Relaxed structures: Hg3CdSe2Te2

In Hg3CdSe2Te2, every Hg atom was replaced by Be, Mg or Pb. Each began in the structure of Hg3CdSe2Te2, and the atoms and the lattice relaxed within its symmetry.

Hg3CdSe2Te2 (R3m), relaxed in r2SCAN+SOC (our DFT code):
{"group": "R3m", "cell": {"a": 4.496, "c": 43.979}, "sites": [["Cd", "3a", 0, 0, 0.7473], ["Hg", "3a", 0, 0, 0.0025], ["Hg", "3a", 0, 0, 0.2476], ["Hg", "3a", 0, 0, 0.5023], ["Se", "3a", 0, 0, 0.0633], ["Se", "3a", 0, 0, 0.5628], ["Te", "3a", 0, 0, 0.3122], ["Te", "3a", 0, 0, 0.812]]}

Hg3CdSe2Te2 (R3m), relaxed in LDA (CP2K):
{"group": "R3m", "cell": {"a": 4.438, "c": 43.42}, "sites": [["Cd", "3a", 0, 0, 0.2527], ["Hg", "3a", 0, 0, 0.4976], ["Hg", "3a", 0, 0, 0.7525], ["Hg", "3a", 0, 0, 0.9972], ["Se", "3a", 0, 0, 0.4372], ["Se", "3a", 0, 0, 0.9366], ["Te", "3a", 0, 0, 0.1882], ["Te", "3a", 0, 0, 0.6879]]}

Be3CdSe2Te2 (R3m), relaxed in PBEsol (our DFT code):
{"group": "R3m", "cell": {"a": 3.952, "c": 39.198}, "sites": [["Be", "3a", 0, 0, 0.2477], ["Be", "3a", 0, 0, 0.5081], ["Be", "3a", 0, 0, 0.9971], ["Cd", "3a", 0, 0, 0.7499], ["Se", "3a", 0, 0, 0.053], ["Se", "3a", 0, 0, 0.5645], ["Te", "3a", 0, 0, 0.3094], ["Te", "3a", 0, 0, 0.8203]]}

Be3CdSe2Te2 (R3m), relaxed in r2SCAN+SOC (our DFT code):
{"group": "R3m", "cell": {"a": 3.987, "c": 39.53}, "sites": [["Be", "3a", 0, 0, 0.0028], ["Be", "3a", 0, 0, 0.4918], ["Be", "3a", 0, 0, 0.7521], ["Cd", "3a", 0, 0, 0.2503], ["Se", "3a", 0, 0, 0.4356], ["Se", "3a", 0, 0, 0.947], ["Te", "3a", 0, 0, 0.1798], ["Te", "3a", 0, 0, 0.6906]]}

Be3CdSe2Te2 (R3m), relaxed in HSE06 (our DFT code):
{"group": "R3m", "cell": {"a": 3.976, "c": 39.433}, "sites": [["Be", "3a", 0, 0, 0.003], ["Be", "3a", 0, 0, 0.4917], ["Be", "3a", 0, 0, 0.7521], ["Cd", "3a", 0, 0, 0.2503], ["Se", "3a", 0, 0, 0.4355], ["Se", "3a", 0, 0, 0.9472], ["Te", "3a", 0, 0, 0.1796], ["Te", "3a", 0, 0, 0.6906]]}

Mg3CdSe2Te2 (R3m), relaxed in PBEsol (our DFT code) (doubtful: two programs disagree under PBEsol):
{"group": "R3m", "cell": {"a": 4.394, "c": 43.08}, "sites": [["Cd", "3a", 0, 0, 0.7478], ["Mg", "3a", 0, 0, 0.0024], ["Mg", "3a", 0, 0, 0.2468], ["Mg", "3a", 0, 0, 0.5037], ["Se", "3a", 0, 0, 0.0619], ["Se", "3a", 0, 0, 0.5633], ["Te", "3a", 0, 0, 0.3114], ["Te", "3a", 0, 0, 0.8128]]}

Mg3CdSe2Te2 (R3m), relaxed in r2SCAN+SOC (our DFT code):
{"group": "R3m", "cell": {"a": 4.417, "c": 43.262}, "sites": [["Cd", "3a", 0, 0, 0.7478], ["Mg", "3a", 0, 0, 0.0021], ["Mg", "3a", 0, 0, 0.2469], ["Mg", "3a", 0, 0, 0.5038], ["Se", "3a", 0, 0, 0.0615], ["Se", "3a", 0, 0, 0.5632], ["Te", "3a", 0, 0, 0.3114], ["Te", "3a", 0, 0, 0.8132]]}

Mg3CdSe2Te2 (R3m), relaxed in HSE06 (our DFT code):
{"group": "R3m", "cell": {"a": 4.419, "c": 43.293}, "sites": [["Cd", "3a", 0, 0, 0.7478], ["Mg", "3a", 0, 0, 0.0021], ["Mg", "3a", 0, 0, 0.2469], ["Mg", "3a", 0, 0, 0.5038], ["Se", "3a", 0, 0, 0.0615], ["Se", "3a", 0, 0, 0.5633], ["Te", "3a", 0, 0, 0.3114], ["Te", "3a", 0, 0, 0.8132]]}

Pb3CdSe2Te2 (R3m), unstable to distortion according to a learned potential, relaxed in r2SCAN (our DFT code):
{"group": "R3m", "cell": {"a": 4.382, "c": 56.57}, "sites": [["Cd", "3a", 0, 0, 0.2508], ["Pb", "3a", 0, 0, 0.5015], ["Pb", "3a", 0, 0, 0.7501], ["Pb", "3a", 0, 0, 0.991], ["Se", "3a", 0, 0, 0.4413], ["Se", "3a", 0, 0, 0.9301], ["Te", "3a", 0, 0, 0.1976], ["Te", "3a", 0, 0, 0.6875]]}

Pb3CdSe2Te2 (R3m), unstable to distortion according to a learned potential, relaxed in PBEsol (our DFT code):
{"group": "R3m", "cell": {"a": 4.35, "c": 55.063}, "sites": [["Cd", "3a", 0, 0, 0.2507], ["Pb", "3a", 0, 0, 0.5007], ["Pb", "3a", 0, 0, 0.7497], ["Pb", "3a", 0, 0, 0.9908], ["Se", "3a", 0, 0, 0.4416], ["Se", "3a", 0, 0, 0.9309], ["Te", "3a", 0, 0, 0.1975], ["Te", "3a", 0, 0, 0.6881]]}

Pb3CdSe2Te2 (R3m), unstable to distortion according to a learned potential, relaxed in r2SCAN+SOC (our DFT code):
{"group": "R3m", "cell": {"a": 4.361, "c": 57.25}, "sites": [["Cd", "3a", 0, 0, 0.7493], ["Pb", "3a", 0, 0, 0.0089], ["Pb", "3a", 0, 0, 0.2497], ["Pb", "3a", 0, 0, 0.4981], ["Se", "3a", 0, 0, 0.0702], ["Se", "3a", 0, 0, 0.5587], ["Te", "3a", 0, 0, 0.3128], ["Te", "3a", 0, 0, 0.8023]]}

Pb3CdSe2Te2 (R3m), unstable to distortion according to a learned potential, relaxed in HSE06 (our DFT code):
{"group": "R3m", "cell": {"a": 4.393, "c": 56.766}, "sites": [["Cd", "3a", 0, 0, 0.2509], ["Pb", "3a", 0, 0, 0.5017], ["Pb", "3a", 0, 0, 0.7503], ["Pb", "3a", 0, 0, 0.9914], ["Se", "3a", 0, 0, 0.441], ["Se", "3a", 0, 0, 0.93], ["Te", "3a", 0, 0, 0.1974], ["Te", "3a", 0, 0, 0.6873]]}

Pb3CdSe2Te2 (R3m), unstable to distortion according to a learned potential, relaxed in LDA (CP2K):
{"group": "R3m", "cell": {"a": 4.261, "c": 55.029}, "sites": [["Cd", "3a", 0, 0, 0.7496], ["Pb", "3a", 0, 0, 0.0091], ["Pb", "3a", 0, 0, 0.2503], ["Pb", "3a", 0, 0, 0.4994], ["Se", "3a", 0, 0, 0.0685], ["Se", "3a", 0, 0, 0.5584], ["Te", "3a", 0, 0, 0.312], ["Te", "3a", 0, 0, 0.8027]]}

Pb3CdSe2Te2 (R3m), held on the lattice of Hg3CdSe2Te2, relaxed in r2SCAN (our DFT code):
{"group": "R3m", "cell": {"a": 4.508, "c": 44.098}, "sites": [["Cd", "3a", 0, 0, 0.2657], ["Pb", "3a", 0, 0, 0.5028], ["Pb", "3a", 0, 0, 0.751], ["Pb", "3a", 0, 0, 0.9863], ["Se", "3a", 0, 0, 0.4388], ["Se", "3a", 0, 0, 0.92], ["Te", "3a", 0, 0, 0.2007], ["Te", "3a", 0, 0, 0.6848]]}

Pb3CdSe2Te2 (R3m), held on the lattice of Hg3CdSe2Te2, relaxed in PBEsol (our DFT code):
{"group": "R3m", "cell": {"a": 4.468, "c": 43.707}, "sites": [["Cd", "3a", 0, 0, 0.7308], ["Pb", "3a", 0, 0, 0.0161], ["Pb", "3a", 0, 0, 0.2498], ["Pb", "3a", 0, 0, 0.4963], ["Se", "3a", 0, 0, 0.0836], ["Se", "3a", 0, 0, 0.5597], ["Te", "3a", 0, 0, 0.3159], ["Te", "3a", 0, 0, 0.7978]]}

Pb3CdSe2Te2 (R3m), held on the lattice of Hg3CdSe2Te2, relaxed in r2SCAN+SOC (our DFT code):
{"group": "R3m", "cell": {"a": 4.496, "c": 43.978}, "sites": [["Cd", "3a", 0, 0, 0.7333], ["Pb", "3a", 0, 0, 0.0143], ["Pb", "3a", 0, 0, 0.2491], ["Pb", "3a", 0, 0, 0.497], ["Se", "3a", 0, 0, 0.081], ["Se", "3a", 0, 0, 0.5609], ["Te", "3a", 0, 0, 0.3152], ["Te", "3a", 0, 0, 0.7992]]}

Pb3CdSe2Te2 (R3m), held on the lattice of Hg3CdSe2Te2, relaxed in HSE06 (our DFT code):
{"group": "R3m", "cell": {"a": 4.505, "c": 44.102}, "sites": [["Cd", "3a", 0, 0, 0.2649], ["Pb", "3a", 0, 0, 0.5029], ["Pb", "3a", 0, 0, 0.751], ["Pb", "3a", 0, 0, 0.9867], ["Se", "3a", 0, 0, 0.4387], ["Se", "3a", 0, 0, 0.9204], ["Te", "3a", 0, 0, 0.2006], ["Te", "3a", 0, 0, 0.6848]]}
